Relaxed structures: Sc5IrZn4

Films of Sc5IrZn4 were cut with (110) or (101) faces. Each has the bulk's composition, and bare surfaces. Indices refer to the conventional cell of the ordered crystal (P4/mmm). On the cubic axes of the simpler crystal in which Zn and Ir aren't told apart, (110) is of the type {110} and (101) is of the type {510}. The in-plane lattice was held at the bulk's, and all atoms relaxed.

Sc5IrZn4 (P4/mmm), relaxed in r2SCAN+rVV10:
{"group": "P4/mmm", "cell": {"a": 3.285, "c": 16.553}, "sites": [["Ir", "1d", 0.5, 0.5, 0.5], ["Sc", "1a", 0, 0, 0], ["Sc", "2g", 0, 0, 0.2028], ["Sc", "2g", 0, 0, 0.4064], ["Zn", "2h", 0.5, 0.5, 0.1009], ["Zn", "2h", 0.5, 0.5, 0.3035]]}

The (110) surface of Sc5IrZn4 (P4/mmm), 9.3 Å film, relaxed in r2SCAN:
40
Lattice="16.6066 0 0 0 4.6632 0 0 0 19.9467" pbc="T T F"
Sc 0 2.332 6.404
Sc 3.389 2.332 6.438
Sc 6.831 2.332 6.425
Sc 9.776 2.332 6.425
Sc 13.218 2.332 6.438
Zn 1.675 0 6.588
Zn 5.072 0 6.607
Zn 11.534 0 6.607
Zn 14.932 0 6.588
Ir 8.303 0 6.716
Zn 1.667 2.332 8.7
Zn 5.049 2.332 8.69
Zn 11.557 2.332 8.69
Zn 14.94 2.332 8.7
Sc 6.758 0 8.839
Sc 9.849 0 8.839
Ir 8.303 2.332 8.778
Sc 0 0 8.864
Sc 3.365 0 8.856
Sc 13.241 0 8.856
Sc 0 2.332 11.083
Sc 3.365 2.332 11.091
Sc 6.758 2.332 11.108
Sc 9.849 2.332 11.108
Sc 13.241 2.332 11.091
Zn 1.667 0 11.247
Ir 8.303 0 11.169
Zn 14.94 0 11.247
Zn 5.049 0 11.257
Zn 11.557 0 11.257
Ir 8.303 2.332 13.231
Zn 5.072 2.332 13.34
Zn 11.534 2.332 13.34
Zn 1.675 2.332 13.359
Zn 14.932 2.332 13.359
Sc 0 0 13.542
Sc 3.389 0 13.509
Sc 6.831 0 13.522
Sc 9.776 0 13.522
Sc 13.218 0 13.509

The (110) surface of Sc5IrZn4 (P4/mmm), 9.3 Å film, relaxed in PBEsol:
40
Lattice="16.4543 0 0 0 4.627 0 0 0 19.9467" pbc="T T F"
Sc 0 2.313 6.448
Sc 3.359 2.313 6.474
Sc 6.764 2.313 6.451
Sc 9.69 2.313 6.451
Sc 13.096 2.313 6.474
Zn 1.662 0 6.629
Zn 5.024 0 6.64
Zn 11.431 0 6.64
Zn 14.793 0 6.629
Ir 8.227 0 6.74
Zn 1.655 2.313 8.717
Zn 5.007 2.313 8.704
Zn 11.448 2.313 8.704
Zn 14.799 2.313 8.717
Ir 8.227 2.313 8.782
Sc 0 0 8.875
Sc 3.34 0 8.868
Sc 6.69 0 8.851
Sc 9.764 0 8.851
Sc 13.115 0 8.868
Sc 0 2.313 11.072
Sc 3.34 2.313 11.079
Sc 6.69 2.313 11.096
Sc 9.764 2.313 11.096
Sc 13.115 2.313 11.079
Zn 1.655 0 11.23
Zn 5.007 0 11.243
Ir 8.227 0 11.164
Zn 11.448 0 11.243
Zn 14.799 0 11.23
Ir 8.227 2.313 13.206
Zn 1.662 2.313 13.318
Zn 5.024 2.313 13.307
Zn 11.431 2.313 13.307
Zn 14.793 2.313 13.318
Sc 0 0 13.498
Sc 3.359 0 13.472
Sc 6.764 0 13.496
Sc 9.69 0 13.496
Sc 13.096 0 13.472

The (101) surface of Sc5IrZn4 (P4/mmm), 12.8 Å film, relaxed in r2SCAN:
40
Lattice="16.9308 0 0 0 3.2974 0 0 0 25.2474" pbc="T T F"
Zn 1.579 1.649 6.432
Sc 9.302 0 6.629
Zn 4.628 1.649 7.144
Sc 12.859 0 7.169
Sc 16.351 0 7.638
Ir 7.932 1.649 8.035
Zn 10.926 1.649 8.306
Sc 2.673 0 8.364
Zn 14.374 1.649 8.867
Sc 6.005 0 9.042
Zn 0.623 1.649 9.611
Sc 9.073 0 9.841
Sc 12.368 0 10.325
Zn 3.956 1.649 10.391
Sc 15.601 0 10.941
Ir 7.114 1.649 11.058
Sc 1.936 0 11.593
Zn 10.495 1.649 11.779
Sc 5.3 0 12.303
Zn 13.692 1.649 12.322
Sc 8.396 0 12.945
Zn 0.005 1.649 12.925
Zn 3.202 1.649 13.468
Sc 11.761 0 13.655
Ir 6.582 1.649 14.19
Sc 15.026 0 14.306
Sc 1.329 0 14.922
Zn 9.741 1.649 14.856
Sc 4.624 0 15.407
Zn 13.074 1.649 15.636
Sc 7.692 0 16.205
Zn 16.253 1.649 16.381
Sc 11.024 0 16.884
Zn 2.77 1.649 16.941
Ir 5.765 1.649 17.212
Sc 14.277 0 17.609
Sc 0.838 0 18.078
Zn 9.069 1.649 18.104
Sc 4.395 0 18.619
Zn 12.118 1.649 18.816

The (101) surface of Sc5IrZn4 (P4/mmm), 12.8 Å film, relaxed in PBEsol:
40
Lattice="16.7764 0 0 0 3.2718 0 0 0 25.2474" pbc="T T F"
Zn 1.589 1.636 6.488
Sc 9.235 0 6.667
Sc 12.75 0 7.215
Zn 4.607 1.636 7.179
Sc 16.214 0 7.683
Ir 7.864 1.636 8.068
Sc 2.663 0 8.415
Zn 10.826 1.636 8.356
Zn 14.258 1.636 8.91
Sc 5.948 0 9.07
Zn 0.613 1.636 9.641
Sc 8.991 0 9.864
Sc 12.262 0 10.331
Zn 3.935 1.636 10.412
Sc 15.465 0 10.963
Ir 7.038 1.636 11.067
Sc 1.924 0 11.6
Zn 10.418 1.636 11.775
Sc 5.246 0 12.314
Zn 13.551 1.636 12.322
Sc 8.326 0 12.933
Zn 0.02 1.636 12.925
Zn 3.154 1.636 13.472
Sc 11.648 0 13.648
Ir 6.534 1.636 14.18
Sc 14.883 0 14.284
Zn 9.636 1.636 14.835
Sc 1.31 0 14.916
Sc 4.581 0 15.383
Zn 12.959 1.636 15.606
Sc 7.624 0 16.177
Zn 16.091 1.636 16.338
Sc 10.909 0 16.832
Zn 2.746 1.636 16.892
Ir 5.708 1.636 17.179
Sc 14.134 0 17.565
Sc 0.821 0 18.033
Zn 8.965 1.636 18.069
Sc 4.336 0 18.581
Zn 11.983 1.636 18.759

The (101) surface of Sc5IrZn4 (P4/mmm), 12.8 Å film, relaxed in r2SCAN+rVV10:
40
Lattice="16.8753 0 0 0 3.2847 0 0 0 25.2474" pbc="T T F"
Zn 1.592 1.642 6.445
Sc 9.273 0 6.635
Sc 12.82 0 7.178
Zn 4.625 1.642 7.152
Sc 16.302 0 7.644
Ir 7.9 1.642 8.046
Zn 10.887 1.642 8.322
Sc 2.671 0 8.383
Zn 14.333 1.642 8.883
Sc 5.979 0 9.055
Zn 0.62 1.642 9.62
Sc 9.045 0 9.847
Sc 12.328 0 10.327
Zn 3.948 1.642 10.403
Sc 15.553 0 10.95
Ir 7.089 1.642 11.062
Sc 1.93 0 11.597
Zn 10.463 1.642 11.776
Sc 5.278 0 12.309
Zn 13.642 1.642 12.319
Sc 8.373 0 12.939
Zn 0.01 1.642 12.928
Zn 3.189 1.642 13.471
Sc 11.722 0 13.651
Ir 6.563 1.642 14.185
Sc 14.974 0 14.298
Zn 9.704 1.642 14.844
Sc 1.324 0 14.921
Sc 4.607 0 15.4
Zn 13.032 1.642 15.627
Sc 7.672 0 16.192
Zn 16.194 1.642 16.364
Sc 10.981 0 16.864
Zn 2.765 1.642 16.926
Ir 5.752 1.642 17.201
Sc 14.225 0 17.603
Sc 0.832 0 18.07
Zn 9.026 1.642 18.095
Sc 4.379 0 18.613
Zn 12.059 1.642 18.802
